Relaxed structures: TaNbO5

Films of TaNbO5 with (100) faces were cut to different thicknesses. Each has the bulk's composition, and bare surfaces. Indices refer to the conventional cell of the ordered crystal (Pmn21). The in-plane lattice was held at the bulk's, and all atoms relaxed.

TaNbO5 (Pmn21), relaxed in LDA (VASP):
{"group": "Pmn2_1", "cell": {"a": 3.811, "b": 3.868, "c": 12.902}, "sites": [["Nb", "2a", 0, 0.9542, 0.145], ["O", "2a", 0, 0.0027, 0.3148], ["O", "2a", 0, 0.004, 0.6853], ["O", "2a", 0, 0.4859, 0.1513], ["O", "2a", 0, 0.4882, 0.8512], ["O", "2a", 0, 0.9917, 0.0002], ["Ta", "2a", 0, 0.9733, 0.8521]]}

The (100) surface of TaNbO5 (Pmn21), 3.8 Å film, relaxed in LDA (VASP):
14
Lattice="3.8678 0 0 0 12.9024 0 0 0 14.9057" pbc="T T F"
O 1.954 8.352 6.328
O 0.043 2.531 6.417
O 1.931 4.548 6.372
O 0.093 10.37 6.376
Nb 3.754 4.556 6.839
Ta 3.839 8.354 6.79
O 0.044 6.447 6.939
O 3.824 12.898 7.967
Ta 0.029 1.903 8.116
Nb 0.114 11.008 8.067
O 3.775 3.919 8.53
O 3.825 8.982 8.489
O 1.936 10.999 8.533
O 1.914 1.901 8.578

The (100) surface of TaNbO5 (Pmn21), 5.7 Å film, relaxed in LDA (VASP):
21
Lattice="3.8678 0 0 0 12.9024 0 0 0 16.8114" pbc="T T F"
O 3.857 6.42 5.822
O 1.813 4.596 6.164
O 2.001 8.276 6.266
Nb 3.588 4.647 6.551
Ta 0.142 8.149 6.601
O 3.853 2.773 6.652
O 0.007 10.074 6.836
O 3.866 0.115 8.406
Ta 0.029 1.961 8.406
O 1.936 2.165 8.406
O 3.605 4.968 8.406
O 0.151 7.646 8.406
Nb 0.087 11.102 8.406
O 1.953 11.197 8.406
O 0.007 10.074 9.976
O 3.853 2.773 10.159
Ta 0.142 8.149 10.21
Nb 3.588 4.647 10.26
O 2.001 8.276 10.545
O 1.813 4.596 10.647
O 3.857 6.42 10.989

The (100) surface of TaNbO5 (Pmn21), 7.6 Å film, relaxed in LDA (VASP):
28
Lattice="3.8678 0 0 0 12.9024 0 0 0 18.717" pbc="T T F"
O 1.943 4.555 6.245
O 1.962 8.358 6.237
O 0.074 2.606 6.452
O 0.088 10.318 6.462
O 0.074 6.441 6.566
Nb 3.734 4.544 6.692
Ta 3.829 8.351 6.675
O 0.055 0.006 8.033
Ta 0.086 1.899 8.188
Nb 0.166 11.037 8.17
O 1.987 1.963 8.388
O 2.007 10.933 8.384
O 3.806 4.147 8.496
O 3.846 8.708 8.478
O 0.021 2.256 10.239
O 0.062 10.598 10.221
O 1.861 4.482 10.333
O 1.881 8.414 10.329
Nb 3.702 4.586 10.547
Ta 3.781 8.35 10.529
O 3.812 6.457 10.684
Ta 0.039 1.9 12.042
Nb 0.133 10.996 12.025
O 3.794 12.892 12.151
O 3.78 3.867 12.255
O 3.794 9.057 12.266
O 1.905 1.906 12.48
O 1.925 11.006 12.472

The (100) surface of TaNbO5 (Pmn21), 9.5 Å film, relaxed in LDA (VASP):
35
Lattice="3.8678 0 0 0 12.9024 0 0 0 20.6227" pbc="T T F"
O 1.945 4.506 6.045
O 1.956 8.407 6.06
O 0.049 6.442 6.418
O 0.055 2.565 6.547
Nb 3.737 4.505 6.527
Ta 3.846 8.379 6.523
O 0.045 10.359 6.58
O 0.035 0.014 8.317
Ta 0.055 1.919 8.348
Nb 0.113 11.03 8.338
O 1.964 2.025 8.448
O 3.771 4.274 8.367
O 3.842 8.563 8.356
O 1.964 10.878 8.47
O 3.863 2.488 10.311
O 1.797 4.524 10.311
Nb 3.596 4.589 10.311
O 3.795 6.442 10.311
O 1.848 8.358 10.311
Ta 3.704 8.354 10.311
O 3.865 10.401 10.311
O 1.964 2.025 12.174
O 1.964 10.878 12.152
O 0.035 0.014 12.306
Ta 0.055 1.919 12.275
O 3.771 4.274 12.256
O 3.842 8.563 12.267
Nb 0.113 11.03 12.285
O 0.045 10.359 14.042
O 0.055 2.565 14.076
Nb 3.737 4.505 14.096
Ta 3.846 8.379 14.099
O 0.049 6.442 14.204
O 1.945 4.506 14.578
O 1.956 8.407 14.563
